Relaxed structures: MgCd2ZnTe4

In MgCd2ZnTe4, every Cd atom was replaced by Hg or Pb. Each began in the structure of MgCd2ZnTe4, and the atoms and the lattice relaxed within its symmetry.

MgCd2ZnTe4 (R3m), relaxed in PBEsol (VASP):
{"group": "R3m", "cell": {"a": 4.503, "c": 88.625}, "sites": [["Cd", "3a", 0, 0, 0.3729], ["Cd", "3a", 0, 0, 0.5012], ["Cd", "3a", 0, 0, 0.7493], ["Cd", "3a", 0, 0, 0.8775], ["Mg", "3a", 0, 0, 0.1249], ["Mg", "3a", 0, 0, 0.6251], ["Te", "3a", 0, 0, 0.0283], ["Te", "3a", 0, 0, 0.1563], ["Te", "3a", 0, 0, 0.2809], ["Te", "3a", 0, 0, 0.4045], ["Te", "3a", 0, 0, 0.5327], ["Te", "3a", 0, 0, 0.6566], ["Te", "3a", 0, 0, 0.7809], ["Te", "3a", 0, 0, 0.9092], ["Zn", "3a", 0, 0, 0.2511], ["Zn", "3a", 0, 0, 0.9986]]}

MgHg2ZnTe4 (R3m), relaxed in PBEsol (VASP):
{"group": "R3m", "cell": {"a": 4.519, "c": 88.554}, "sites": [["Hg", "3a", 0, 0, 0.1225], ["Hg", "3a", 0, 0, 0.2508], ["Hg", "3a", 0, 0, 0.4989], ["Hg", "3a", 0, 0, 0.6272], ["Mg", "3a", 0, 0, 0.3749], ["Mg", "3a", 0, 0, 0.8752], ["Te", "3a", 0, 0, 0.0907], ["Te", "3a", 0, 0, 0.219], ["Te", "3a", 0, 0, 0.3433], ["Te", "3a", 0, 0, 0.4673], ["Te", "3a", 0, 0, 0.5955], ["Te", "3a", 0, 0, 0.7189], ["Te", "3a", 0, 0, 0.8437], ["Te", "3a", 0, 0, 0.9718], ["Zn", "3a", 0, 0, 0.0015], ["Zn", "3a", 0, 0, 0.7488]]}

MgPb2ZnTe4 (R3m), unstable to distortion according to a learned potential, relaxed in PBEsol (VASP):
{"group": "R3m", "cell": {"a": 4.46, "c": 102.777}, "sites": [["Mg", "3a", 0, 0, 0.1253], ["Mg", "3a", 0, 0, 0.6255], ["Pb", "3a", 0, 0, 0.3688], ["Pb", "3a", 0, 0, 0.502], ["Pb", "3a", 0, 0, 0.7503], ["Pb", "3a", 0, 0, 0.8834], ["Te", "3a", 0, 0, 0.0198], ["Te", "3a", 0, 0, 0.153], ["Te", "3a", 0, 0, 0.2834], ["Te", "3a", 0, 0, 0.4011], ["Te", "3a", 0, 0, 0.5342], ["Te", "3a", 0, 0, 0.6534], ["Te", "3a", 0, 0, 0.7828], ["Te", "3a", 0, 0, 0.9163], ["Zn", "3a", 0, 0, 0.2571], ["Zn", "3a", 0, 0, 0.9936]]}

MgPb2ZnTe4 (R3m), held on the lattice of MgCd2ZnTe4, relaxed in PBEsol (VASP):
{"group": "R3m", "cell": {"a": 4.503, "c": 88.624}, "sites": [["Mg", "3a", 0, 0, 0.1154], ["Mg", "3a", 0, 0, 0.6244], ["Pb", "3a", 0, 0, 0.3712], ["Pb", "3a", 0, 0, 0.4987], ["Pb", "3a", 0, 0, 0.7548], ["Pb", "3a", 0, 0, 0.8822], ["Te", "3a", 0, 0, 0.0218], ["Te", "3a", 0, 0, 0.1492], ["Te", "3a", 0, 0, 0.2847], ["Te", "3a", 0, 0, 0.4051], ["Te", "3a", 0, 0, 0.5325], ["Te", "3a", 0, 0, 0.6549], ["Te", "3a", 0, 0, 0.7901], ["Te", "3a", 0, 0, 0.9168], ["Zn", "3a", 0, 0, 0.2554], ["Zn", "3a", 0, 0, 0.9926]]}
